Relaxed structures: MoReS3Se

In MoReS3Se, every Re atom was replaced by W or Pt. Each began in the structure of MoReS3Se, and the atoms and the lattice relaxed within its symmetry.

MoWS3Se (Pm), relaxed in r2SCAN+D3(BJ):
{"group": "Pm", "cell": {"a": 5.545, "b": 3.202, "c": 6.537, "beta": 106.32}, "sites": [["Mo", "1a", 0.0003, 0, 0.0054], ["S", "1a", 0.5865, 0, 0.7592], ["S", "1a", 0.7487, 0, 0.2524], ["S", "1b", 0.2508, 0.5, 0.2487], ["Se", "1b", 0.0783, 0.5, 0.7332], ["W", "1b", 0.5033, 0.5, 0.0051]]}

MoWS3Se (Pm), relaxed in rVV10:
{"group": "Pm", "cell": {"a": 5.629, "b": 3.251, "c": 6.573, "beta": 106.43}, "sites": [["Mo", "1a", 0.0004, 0, 0.0058], ["S", "1a", 0.5861, 0, 0.757], ["S", "1a", 0.7493, 0, 0.2551], ["S", "1b", 0.2515, 0.5, 0.2511], ["Se", "1b", 0.0772, 0.5, 0.7295], ["W", "1b", 0.5035, 0.5, 0.0054]]}

MoPtS3Se (Pm), unstable to distortion according to a learned potential, relaxed in rVV10:
{"group": "Pm", "cell": {"a": 5.963, "b": 3.36, "c": 6.175, "beta": 104.32}, "sites": [["Mo", "1a", 0.0285, 0, 0.028], ["Pt", "1b", 0.45, 0.5, 0.9721], ["S", "1a", 0.6135, 0, 0.7684], ["S", "1a", 0.7786, 0, 0.2597], ["S", "1b", 0.2569, 0.5, 0.2658], ["Se", "1b", 0.0405, 0.5, 0.71]]}
